In6Al2P6SbAs (Cm)

In6Al2P6SbAs was derived from In3AlP3As (Cm; itself made from InP by substitution) by rearranging the P and As atoms into a pattern of space group Aem2, then replacing 50% of the As by Sb in an ordered pattern.

Method
We optimised the atoms and lattice with plane-wave PBEsol in GPAW, keeping the symmetry. We then ran the hybrid HSE06@PBE (GPAW) on the result. For comparison we relaxed it with the machine-learned potential PET-MAD-S 1.6.

Computing times, on virtual CPUs of a shared server
Method | k-points | One run
PBEsol (GPAW) | 4×4×3 | 3.4 min on 4 CPUs
LAK (VASP) | 4×4×3 | not given
HSE06@PBE (GPAW) | 2×2×2 | 2.7 min on 4 CPUs
PET-MAD-S 1.6 | n/a | under 1 s on 1 CPU
One run is the wall time to compute the 16-atom cell from scratch, at fixed geometry with those k-points, plus any analysis of its bands, orbitals and charges, which differs between methods.

The formation energy's elemental references include orthorhombic P.

Structure
The crystal is monoclinic, Cm (No. 8), with a = 11.710 Å, b = 8.288 Å, c = 8.324 Å, β = 90.2°. Its sites are Al 2a (0.0052, 0, 0.015), 2a (0.5114, 0, 0.485); P 4b (0.1226, 0.238, 0.014), 4b (0.1234, 0.261, 0.498), 2a (0.8831, 0, 0.244), 2a (0.3827, 0, 0.268); Sb 2a (0.3833, 0, 0.742); As 2a (0.8832, 0, 0.770); In 4b (0.2397, 0.259, 0.757), 4b (0.2568, 0.249, 0.256), 2a (0.0033, 0, 0.501), 2a (0.5076, 0, 0.022).

Properties
Band gap (eV): PBEsol gives 0.52, HSE06@PBE gives 1.25
Formation energy (eV/atom): PBEsol gives −0.257, PET-MAD-S 1.6 gives −0.405
Volume per atom (Å³): PBEsol gives 25.25, PET-MAD-S 1.6 gives 25.61
Bulk modulus (GPa): PET-MAD-S 1.6 gives 63

In PBEsol the gap is direct in this ordered cell; the valence edge is mainly Sb p, P p and As p; the conduction edge is mainly P s and In s. The tight-binding model GFN1-xTB has no result, as it failed a test of convergence.

Stability
At 0 K, PET-MAD-S 1.6 finds no imaginary vibration at the zone centre.